Relaxed structures: FeGa

In FeGa, one Fe atom in 13 (site 1 of 3) was replaced by Cu or Ru. All runs used one cell of 26 atoms, in which the atoms and the lattice relaxed.

Cu substituting for Fe (site 1 of 3) in FeGa (R-3m), 1 in 13, spin-polarized, relaxed in r2SCAN:
{"group": "R-3m", "cell": {"a": 12.45, "c": 7.741}, "sites": [["Cu", "3a", 0, 0, 0], ["Fe", "18h", 0.0733, 0.1467, 0.2524], ["Fe", "18h", 0.1034, 0.5517, 0.2531], ["Ga", "3b", 0, 0, 0.5], ["Ga", "18f", 0, 0.3894, 0], ["Ga", "18h", 0.101, 0.5505, 0.5919]]}

Cu substituting for Fe (site 1 of 3) in FeGa (R-3m), 1 in 13, spin-polarized, relaxed in PBEsol:
{"group": "R-3m", "cell": {"a": 12.257, "c": 7.601}, "sites": [["Cu", "3a", 0, 0, 0], ["Fe", "18h", 0.0738, 0.1477, 0.2512], ["Fe", "18h", 0.0996, 0.5498, 0.2492], ["Ga", "3b", 0, 0, 0.5], ["Ga", "18f", 0, 0.3885, 0], ["Ga", "18h", 0.1019, 0.551, 0.5892]]}

Cu substituting for Fe (site 1 of 3) in FeGa (R-3m), 1 in 13, spin-polarized, relaxed in HSE06:
{"group": "R-3m", "cell": {"a": 12.708, "c": 7.786}, "sites": [["Cu", "3a", 0, 0, 0], ["Fe", "18h", 0.0735, 0.147, 0.2573], ["Fe", "18h", 0.1054, 0.5527, 0.2539], ["Ga", "3b", 0, 0, 0.5], ["Ga", "18f", 0, 0.3881, 0], ["Ga", "18h", 0.1016, 0.5508, 0.5909]]}

Ru substituting for Fe (site 1 of 3) in FeGa (R-3m), 1 in 13, spin-polarized, relaxed in r2SCAN:
{"group": "R-3m", "cell": {"a": 12.522, "c": 7.772}, "sites": [["Fe", "18h", 0.0744, 0.1488, 0.2604], ["Fe", "18h", 0.1008, 0.5504, 0.245], ["Ga", "3b", 0, 0, 0.5], ["Ga", "18f", 0, 0.3832, 0], ["Ga", "18h", 0.1007, 0.5504, 0.5901], ["Ru", "3a", 0, 0, 0]]}

Ru substituting for Fe (site 1 of 3) in FeGa (R-3m), 1 in 13, spin-polarized, relaxed in PBEsol:
{"group": "R-3m", "cell": {"a": 12.29, "c": 7.663}, "sites": [["Fe", "18h", 0.0734, 0.1467, 0.2567], ["Fe", "18h", 0.099, 0.5495, 0.2474], ["Ga", "3b", 0, 0, 0.5], ["Ga", "18f", 0, 0.3875, 0], ["Ga", "18h", 0.1003, 0.5501, 0.5889], ["Ru", "3a", 0, 0, 0]]}

Ru substituting for Fe (site 1 of 3) in FeGa (R-3m), 1 in 13, spin-polarized, relaxed in HSE06:
{"group": "R-3m", "cell": {"a": 12.729, "c": 7.784}, "sites": [["Fe", "18h", 0.0754, 0.1507, 0.2628], ["Fe", "18h", 0.0999, 0.55, 0.2442], ["Ga", "3b", 0, 0, 0.5], ["Ga", "18f", 0, 0.3804, 0], ["Ga", "18h", 0.1023, 0.5511, 0.5893], ["Ru", "3a", 0, 0, 0]]}
